Relaxed structures: GaAlBP3

In GaAlBP3, every Al atom was replaced by In or Sb. Each began in the structure of GaAlBP3, and the atoms and the lattice relaxed within its symmetry.

GaAlBP3 (P3m1), relaxed in PBE+D3 (CP2K):
{"group": "P3m1", "cell": {"a": 3.65, "c": 9.126}, "sites": [["Al", "1b", "1/3", "2/3", 0.3226], ["B", "1a", 0, 0, 0.0055], ["Ga", "1c", "2/3", "1/3", 0.6813], ["P", "1a", 0, 0, 0.2217], ["P", "1b", "1/3", "2/3", 0.5798], ["P", "1c", "2/3", "1/3", 0.9391]]}

GaInBP3 (P3m1), relaxed in PBE+D3 (CP2K):
{"group": "P3m1", "cell": {"a": 3.757, "c": 9.432}, "sites": [["B", "1a", 0, 0, 0], ["Ga", "1c", "2/3", "1/3", 0.6859], ["In", "1b", "1/3", "2/3", 0.3273], ["P", "1a", 0, 0, 0.2058], ["P", "1b", "1/3", "2/3", 0.5945], ["P", "1c", "2/3", "1/3", 0.9365]]}

GaSbBP3 (P3m1), unstable to distortion according to a learned potential, relaxed in PBE+D3 (CP2K):
{"group": "P3m1", "cell": {"a": 3.505, "c": 11.074}, "sites": [["B", "1a", 0, 0, 0.9915], ["Ga", "1c", "2/3", "1/3", 0.7212], ["P", "1a", 0, 0, 0.1694], ["P", "1b", "1/3", "2/3", 0.6183], ["P", "1c", "2/3", "1/3", 0.9382], ["Sb", "1b", "1/3", "2/3", 0.3114]]}

GaSbBP3 (P3m1), held on the lattice of GaAlBP3, relaxed in PBEsol (Quantum ESPRESSO):
{"group": "P3m1", "cell": {"a": 3.628, "c": 9.096}, "sites": [["B", "1a", 0, 0, 0.9774], ["Ga", "1c", "2/3", "1/3", 0.6924], ["P", "1a", 0, 0, 0.1839], ["P", "1b", "1/3", "2/3", 0.6198], ["P", "1c", "2/3", "1/3", 0.9376], ["Sb", "1b", "1/3", "2/3", 0.3391]]}

GaSbBP3 (P3m1), held on the lattice of GaAlBP3, relaxed in PBE+D3 (CP2K):
{"group": "P3m1", "cell": {"a": 3.651, "c": 9.125}, "sites": [["B", "1a", 0, 0, 0.9784], ["Ga", "1c", "2/3", "1/3", 0.6921], ["P", "1a", 0, 0, 0.1835], ["P", "1b", "1/3", "2/3", 0.6201], ["P", "1c", "2/3", "1/3", 0.9378], ["Sb", "1b", "1/3", "2/3", 0.3381]]}
